Relaxed structures: Be2Ge2PSbAs2

The Be and Ge atoms of Be2Ge2PSbAs2 were arranged in different patterns on the sites that they share. All patterns used one cell of 16 atoms with 8 of these sites, and the atoms and the lattice relaxed.

Be2Ge2PSbAs2 (P1), P1 order with 58% unlike pairs, relaxed in PBEsol (VASP) (doubtful: it relaxed to a cell whose proportions differ from the given one's by over 8%):
16
Lattice="-6.0795 -2.7404 0.0449 -3.6353 2.7263 -4.8544 2.4273 -5.4574 -4.8973" pbc="T T T"
As -4.669 -4.17 -8.439
Ge -6.67 -2.866 -7.881
P -2.435 -1.507 -7.394
Be -4.233 -5.706 -6.814
As 0.146 -4.239 -6.14
As -6.049 -1.475 -5.933
Ge -1.685 -2.766 -5.514
Sb -3.857 -4.124 -5.017
Sb -3.69 1.319 -4.629
Be 0.49 -5.366 -4.25
Be -5.507 -2.662 -4.046
As -1.243 -1.207 -3.656
Be -3.089 -0.194 -2.821
P -4.893 -1.302 -2.528
Ge -0.567 -2.789 -1.922
Ge -4.27 -2.591 -0.716
